Relaxed structures: ZrIr3

In ZrIr3, every Zr atom was replaced by Nb, Hf or Ta. Each began in the structure of ZrIr3, and the atoms and the lattice relaxed within its symmetry.

ZrIr3 (Pm-3m), relaxed in RPBE (ABINIT):
{"group": "Pm-3m", "cell": {"a": 3.994}, "sites": [["Ir", "3c", 0, 0.5, 0.5], ["Zr", "1a", 0, 0, 0]]}

NbIr3 (Pm-3m), relaxed in PBE (VASP):
{"group": "Pm-3m", "cell": {"a": 3.921}, "sites": [["Ir", "3c", 0, 0.5, 0.5], ["Nb", "1a", 0, 0, 0]]}

NbIr3 (Pm-3m), relaxed in RPBE (ABINIT):
{"group": "Pm-3m", "cell": {"a": 3.936}, "sites": [["Ir", "3c", 0, 0.5, 0.5], ["Nb", "1a", 0, 0, 0]]}

HfIr3 (Pm-3m), relaxed in PBE (VASP):
{"group": "Pm-3m", "cell": {"a": 3.964}, "sites": [["Hf", "1a", 0, 0, 0], ["Ir", "3c", 0, 0.5, 0.5]]}

HfIr3 (Pm-3m), relaxed in RPBE (ABINIT):
{"group": "Pm-3m", "cell": {"a": 3.982}, "sites": [["Hf", "1a", 0, 0, 0], ["Ir", "3c", 0, 0.5, 0.5]]}

TaIr3 (Pm-3m), relaxed in RPBE (ABINIT):
{"group": "Pm-3m", "cell": {"a": 3.938}, "sites": [["Ir", "3c", 0, 0.5, 0.5], ["Ta", "1a", 0, 0, 0]]}

NbIr3 (Pm-3m), held on the lattice of ZrIr3, relaxed in PBE (VASP):
{"group": "Pm-3m", "cell": {"a": 3.977}, "sites": [["Ir", "3c", 0, 0.5, 0.5], ["Nb", "1a", 0, 0, 0]]}

NbIr3 (Pm-3m), held on the lattice of ZrIr3, relaxed in RPBE (ABINIT):
{"group": "Pm-3m", "cell": {"a": 3.994}, "sites": [["Ir", "3c", 0, 0.5, 0.5], ["Nb", "1a", 0, 0, 0]]}
